Relaxed structures: MoN

Films of MoN with (110) faces were cut to different thicknesses. Each has the bulk's composition, and bare surfaces. The in-plane lattice was held at the bulk's, and all atoms relaxed.

MoN (I4/mmm), relaxed in PBEsol (GPAW):
{"group": "I4/mmm", "cell": {"a": 2.825, "c": 11.409}, "sites": [["Mo", "4e", 0, 0, 0.395], ["N", "4e", 0, 0, 0.1501]]}

The (110) surface of MoN (I4/mmm), 4.0 Å film, relaxed in PBEsol (GPAW):
8
Lattice="6.0412 0.0341 0 -1.3425 3.7632 0 0 0 15.0099" pbc="T T F"
N 0.632 2.346 6.453
N 3.396 3.333 6.453
Mo 1.526 0.545 6.616
Mo 3.844 1.371 6.616
Mo 0.855 2.426 8.394
Mo 3.172 3.253 8.394
N 1.303 0.465 8.557
N 4.067 1.451 8.557

The (110) surface of MoN (I4/mmm), 6.0 Å film, relaxed in PBEsol (GPAW):
12
Lattice="6.0412 0.0341 0 -1.3425 3.7632 0 0 0 17.0197" pbc="T T F"
N 0.613 2.34 6.431
N 3.414 3.339 6.431
Mo 1.573 0.561 6.599
Mo 3.797 1.354 6.599
N 1.105 0.394 8.51
N 4.265 1.522 8.51
Mo 0.884 2.437 8.51
Mo 3.143 3.242 8.51
Mo 1.573 0.561 10.421
Mo 3.797 1.354 10.421
N 0.613 2.34 10.589
N 3.414 3.339 10.589

The (110) surface of MoN (I4/mmm), 8.0 Å film, relaxed in PBEsol (GPAW):
16
Lattice="6.0412 0.0341 0 -1.3425 3.7632 0 0 0 19.0296" pbc="T T F"
N 0.625 2.344 6.419
N 3.403 3.335 6.419
Mo 1.538 0.549 6.585
Mo 3.832 1.367 6.585
N 1.106 0.395 8.49
N 4.264 1.521 8.49
Mo 0.902 2.443 8.469
Mo 3.125 3.236 8.469
N 0.435 2.276 10.539
N 3.592 3.403 10.539
Mo 1.573 0.561 10.56
Mo 3.797 1.354 10.56
Mo 0.867 2.43 12.444
Mo 3.16 3.249 12.444
N 1.296 0.462 12.61
N 4.074 1.453 12.61
